Relaxed structures: Nb

Films of Nb with (001) faces were cut to different thicknesses. Each has the bulk's composition, and bare surfaces. The in-plane lattice was held at the bulk's, and all atoms relaxed.

The (001) surface of Nb (Cccm), 4.8 Å film, relaxed in r2SCAN:
2
Lattice="2.9046 0 0 -1.4523 2.6196 0 0 0 15.3627" pbc="T T F"
Nb 0.726 1.31 6.599
Nb 0 0 8.764

The (001) surface of Nb (Cccm), 4.8 Å film, relaxed in PBEsol:
2
Lattice="2.8464 0 0 -1.4232 2.6295 0 0 0 15.3627" pbc="T T F"
Nb 0.712 1.315 6.61
Nb 0 0 8.753

The (001) surface of Nb (Cccm), 7.2 Å film, relaxed in r2SCAN:
3
Lattice="2.9046 0 0 -1.4523 2.6196 0 0 0 17.7254" pbc="T T F"
Nb 0.726 1.31 6.571
Nb 0 0 8.863
Nb 0.726 1.31 11.154

The (001) surface of Nb (Cccm), 7.2 Å film, relaxed in PBEsol:
3
Lattice="2.8464 0 0 -1.4232 2.6295 0 0 0 17.7254" pbc="T T F"
Nb 0.712 1.315 6.598
Nb 0 0 8.863
Nb 0.712 1.315 11.127

The (001) surface of Nb (Cccm), 14.4 Å film, relaxed in r2SCAN:
6
Lattice="2.9046 0 0 -1.4523 2.6196 0 0 0 24.9188" pbc="T T F"
Nb 0.726 1.31 6.565
Nb 0 0 8.828
Nb 0.726 1.31 11.22
Nb -0.726 1.31 13.699
Nb 0 0 16.091
Nb -0.726 1.31 18.354

The (001) surface of Nb (Cccm), 14.4 Å film, relaxed in PBEsol:
6
Lattice="2.8464 0 0 -1.4232 2.6295 0 0 0 24.9188" pbc="T T F"
Nb 0.712 1.315 6.634
Nb 0 0 8.868
Nb 0.712 1.315 11.225
Nb -0.712 1.315 13.694
Nb 0 0 16.05
Nb -0.712 1.315 18.285

The (001) surface of Nb (Cccm), 21.6 Å film, relaxed in r2SCAN:
9
Lattice="2.9046 0 0 -1.4523 2.6196 0 0 0 32.1121" pbc="T T F"
Nb 0.726 1.31 6.526
Nb 0 0 8.786
Nb 0.726 1.31 11.181
Nb -0.726 1.31 13.656
Nb 0 0 16.056
Nb -0.726 1.31 18.456
Nb 0.726 1.31 20.931
Nb 0 0 23.326
Nb 0.726 1.31 25.586

The (001) surface of Nb (Cccm), 21.6 Å film, relaxed in PBEsol:
9
Lattice="2.8464 0 0 -1.4232 2.6295 0 0 0 32.1121" pbc="T T F"
Nb 0.712 1.315 6.642
Nb 0 0 8.873
Nb 0.712 1.315 11.231
Nb -0.712 1.315 13.697
Nb 0 0 16.056
Nb -0.712 1.315 18.415
Nb 0.712 1.315 20.881
Nb 0 0 23.239
Nb 0.712 1.315 25.47
